Relaxed structures: SnHfSiO6

A uniaxial stress strained SnHfSiO6 along [010]. Positive strain is tensile. Indices refer to the conventional cell of the ordered crystal (P2). The atoms and the rest of the lattice relaxed, so that the only stress is the imposed one.

SnHfSiO6 (P2), -1% uniaxial strain along [010], relaxed in PBEsol:
{"group": "P2", "cell": {"a": 5.623, "b": 6.247, "c": 5.729, "beta": 116.74}, "sites": [["Hf", "1c", 0.5, 0.1575, 0], ["O", "2e", 0.1959, 0.3373, 0.8043], ["O", "2e", 0.2349, 0.6834, 0.4135], ["O", "2e", 0.4494, 0.9794, 0.2497], ["Si", "1d", 0.5, 0.83, 0.5], ["Sn", "1b", 0, 0.5124, 0.5]]}

SnHfSiO6 (P2), +1% uniaxial strain along [010], relaxed in PBEsol:
{"group": "P2", "cell": {"a": 5.57, "b": 6.373, "c": 5.69, "beta": 116.97}, "sites": [["Hf", "1c", 0.5, 0.1561, 0], ["O", "2e", 0.1956, 0.3359, 0.8028], ["O", "2e", 0.2328, 0.6858, 0.4129], ["O", "2e", 0.4478, 0.9785, 0.2484], ["Si", "1d", 0.5, 0.8307, 0.5], ["Sn", "1b", 0, 0.5129, 0.5]]}

SnHfSiO6 (P2), +2% uniaxial strain along [010], relaxed in PBEsol:
{"group": "P2", "cell": {"a": 5.544, "b": 6.436, "c": 5.671, "beta": 117.07}, "sites": [["Hf", "1c", 0.5, 0.1554, 0], ["O", "2e", 0.1954, 0.3353, 0.802], ["O", "2e", 0.2318, 0.6869, 0.4127], ["O", "2e", 0.447, 0.9781, 0.2477], ["Si", "1d", 0.5, 0.831, 0.5], ["Sn", "1b", 0, 0.5132, 0.5]]}

SnHfSiO6 (P2), +2% uniaxial strain along [010], other dimensions held, relaxed in PBEsol:
{"group": "P2", "cell": {"a": 5.596, "b": 6.436, "c": 5.71, "beta": 116.86}, "sites": [["Hf", "1c", 0.5, 0.1551, 0], ["O", "2e", 0.1995, 0.3352, 0.7992], ["O", "2e", 0.2346, 0.6868, 0.4178], ["O", "2e", 0.4472, 0.9783, 0.2483], ["Si", "1d", 0.5, 0.8313, 0.5], ["Sn", "1b", 0, 0.5131, 0.5]]}
